Relaxed structures: Co5Si

Films of Co5Si with (101) faces were cut to different thicknesses. Each has the bulk's composition, and bare surfaces. The in-plane lattice was held at the bulk's, and all atoms relaxed.

The (101) surface of Co5Si (P4/mmm), 5.0 Å film, spin-polarized, relaxed in PBEsol:
12
Lattice="9.804 0 0 0 2.5678 0 0 0 17.2058" pbc="T T F"
Co 1.093 1.284 6.631
Co 6.208 0 6.713
Si 4.423 1.284 7.265
Co 8.955 0 7.359
Co 2.653 0 8.001
Co 7.175 1.284 8.392
Co 0.611 1.284 8.813
Co 5.134 0 9.205
Co 8.635 0 9.846
Si 3.363 1.284 9.941
Co 1.579 0 10.493
Co 6.693 1.284 10.575

The (101) surface of Co5Si (P4/mmm), 5.0 Å film, spin-polarized, relaxed in r2SCAN:
12
Lattice="9.4984 0 0 0 2.6517 0 0 0 17.2058" pbc="T T F"
Co 1.069 1.326 6.531
Co 6.161 0 6.709
Co 8.674 0 7.242
Si 4.381 1.326 7.382
Co 2.551 0 7.915
Co 7.04 1.326 8.457
Co 0.503 1.326 8.749
Co 4.993 0 9.29
Si 3.162 1.326 9.824
Co 8.368 0 9.964
Co 1.382 0 10.497
Co 6.474 1.326 10.675

The (101) surface of Co5Si (P4/mmm), 7.4 Å film, spin-polarized, relaxed in PBEsol:
18
Lattice="9.804 0 0 0 2.5678 0 0 0 19.6839" pbc="T T F"
Co 6.118 0 6.604
Co 1.121 1.284 6.776
Si 4.33 1.284 7.122
Co 9.051 0 7.475
Co 2.662 0 8.091
Co 7.171 1.284 8.247
Co 5.225 0 8.972
Co 0.629 1.284 9.023
Co 8.459 0 9.842
Si 3.557 1.284 9.842
Co 1.889 0 10.712
Co 6.485 1.284 10.661
Co 9.747 1.284 11.437
Co 4.452 0 11.593
Co 7.867 0 12.209
Si 2.784 1.284 12.562
Co 5.993 1.284 12.908
Co 0.995 0 13.08

The (101) surface of Co5Si (P4/mmm), 7.4 Å film, spin-polarized, relaxed in r2SCAN:
18
Lattice="9.4984 0 0 0 2.6517 0 0 0 19.6839" pbc="T T F"
Co 6.135 0 6.504
Co 1.2 1.326 6.636
Co 8.808 0 7.176
Si 4.368 1.326 7.228
Co 2.633 0 8.074
Co 7.087 1.326 8.182
Co 0.543 1.326 8.825
Co 5.215 0 9.08
Co 8.195 0 9.842
Si 3.446 1.326 9.842
Co 1.677 0 10.604
Co 6.349 1.326 10.858
Co 9.304 1.326 11.502
Co 4.259 0 11.61
Co 7.582 0 12.508
Si 2.524 1.326 12.456
Co 5.692 1.326 13.048
Co 0.757 0 13.18
